Relaxed structures: Ge3Si5

One point defect at a time was put into Ge3Si5: Si vacancy (site 4 of 5); Ge vacancy (site 3 of 3). The perfect cell has 32 atoms. Its lattice was held, and the atoms relaxed.

A neutral Si vacancy (site 4 of 5) in Ge3Si5 (Cm), 32-atom cell, relaxed in PBE (GPAW):
31
Lattice="-5.345 -1.9732 -6.7234 -6.5351 5.9195 0.0018 7.7251 1.9732 -6.727" pbc="T T T"
Si 0.595 2.037 -12.575
Ge 1.242 0.005 -11.334
Si -2.844 5.922 -10.954
Si -2.919 1.981 -10.923
Si -2.352 -0.005 -9.724
Si 4.173 1.985 -9.71
Si -2.377 3.956 -9.674
Si -0.024 3.966 -9.301
Si -0.025 -0.05 -9.226
Ge 0.543 1.974 -8.004
Ge 0.549 5.938 -7.993
Ge -6.199 3.947 -7.716
Ge -3.481 -0.007 -7.557
Ge 3.002 1.965 -7.565
Ge -3.631 3.948 -7.537
Si -2.95 1.986 -6.262
Si -9.315 3.944 -6.292
Si 3.604 3.943 -6.275
Si -2.958 5.909 -6.26
Si -0.615 1.911 -5.854
Si -0.613 5.917 -5.87
Ge -0.044 -0.228 -4.758
Ge -6.592 2.205 -4.743
Ge 0.02 3.936 -4.587
Si -4.169 1.985 -4.219
Si -4.161 5.899 -4.21
Si -3.533 3.932 -2.992
Si -1.203 -0.006 -2.6
Si -1.215 3.985 -2.484
Ge -0.623 1.956 -1.27
Ge -4.676 3.958 -0.836

A neutral Ge vacancy (site 3 of 3) in Ge3Si5 (Cm), 32-atom cell, spin-polarized, relaxed in PBE (GPAW):
31
Lattice="-5.345 -1.9732 -6.7234 -6.5351 5.9195 0.0018 7.7251 1.9732 -6.727" pbc="T T T"
Si 0.555 2.012 -12.598
Ge 1.194 -0.021 -11.418
Si -2.917 1.991 -10.916
Si -2.941 5.926 -10.921
Si -2.369 -0.001 -9.707
Si 4.226 1.941 -9.669
Si -2.309 3.976 -9.683
Si -0.037 0.01 -9.304
Si 0.014 4.179 -9.117
Ge 0.535 2.04 -8.002
Ge -5.985 3.947 -7.996
Ge -3.535 -0.007 -7.551
Ge 2.99 1.971 -7.562
Ge -3.525 3.953 -7.565
Si -2.948 1.973 -6.26
Si -9.523 3.911 -6.28
Si 3.55 3.973 -6.288
Si -2.895 5.924 -6.292
Si -0.505 5.951 -6.144
Si -7.161 3.922 -5.872
Si -0.614 1.957 -5.843
Ge 0.018 4.016 -4.696
Ge -0.012 -0.046 -4.54
Ge -6.53 1.989 -4.54
Si -4.098 1.955 -4.179
Si -4.104 5.906 -4.216
Si -3.587 3.941 -2.957
Si -1.239 3.942 -2.568
Si -1.18 -0.263 -2.351
Ge -0.65 1.909 -1.287
Ge -4.915 3.943 -0.867
